Crystal record: Hg2SiTe4 (I-42m)

This crystal was derived from Mg2SiTe4 (I-42m) by replacing Mg by Hg.

We optimised the atoms and lattice with plane-wave r2SCAN in our DFT code, keeping the symmetry. We then ran the hybrid HSE06 (VASP) on the result.

Computing times, on virtual CPUs of a shared AMD EPYC server
Method | k-points | One run
r2SCAN (our DFT code) | 6×6×6 | 80 s on 1 CPU
r2SCAN (VASP) | 6×6×6 | not given
GLLB-SC (GPAW) | 6×6×6 | not given
DSH (VASP) | 3×3×3 | not given
HSE06 (VASP) | 3×3×3 | not given
One run is the wall time to compute the 7-atom cell from scratch, at fixed geometry with those k-points, plus any analysis of its bands, orbitals and charges, which differs between methods. One run of DSH (VASP) leaves out the run for its permittivity.

Spin-orbit coupling is left out of the properties listed below, though the crystal holds Hg and Te. For the thermal conductivity, force constants were fitted to randomly displaced supercells, with k-meshes of their own, for the phonons' Boltzmann equation with three-phonon, four-phonon and isotope scattering. The crystal is perfect, ordered and at its 0 K volume, and conduction and scattering by electrons are left out. With r2SCAN or PBEsol, half of about 90 measured crystals came within a fifth and nine in ten within a factor of 2, not counting the softest and most anharmonic, for which no value is given. Heat that tunnels between modes is added, by Wigner's formula. A learned potential lacks long-range dipole forces, and is typically 10 to 25% from DFT.

Band gap (eV): r2SCAN gives 1.03, HSE06 gives 1.39
Formation energy (eV/atom): r2SCAN gives −0.158
Volume per atom (Å³): r2SCAN gives 34.67
Mean lattice thermal conductivity at 300 K (W/(m K)): r2SCAN gives 0.95

In r2SCAN the gap is direct; the valence edge is mainly Te p; the conduction edge is mainly Hg s and Te p. In VASP, r2SCAN gives a mean lattice thermal conductivity at 300 K of 1.03 W/(m K). Rev-vdW-DF2 in the program Quantum ESPRESSO disagrees on the band gap, giving 0.63 eV. PBEsol in the program VASP disagrees on the band gap, giving 0.68 eV.

A sample of this composition has been made, with a cell that fits I-4 (Porter et al., 2026).

At 0 K, r2SCAN finds no imaginary vibration at the zone centre.

The crystal is tetragonal (I-42m). Its primitive cell in extended XYZ format, in Å:
7
Lattice="-3.2563 3.2563 5.7222 3.2563 -3.2563 5.7222 3.2563 3.2563 -5.7222" pbc="T T T"
Hg 3.256 0 2.861
Hg 0 3.256 2.861
Si 0 0 0
Te -1.677 1.677 6.906
Te 1.677 1.677 4.538
Te 1.677 -1.677 6.906
Te 1.579 1.579 -1.184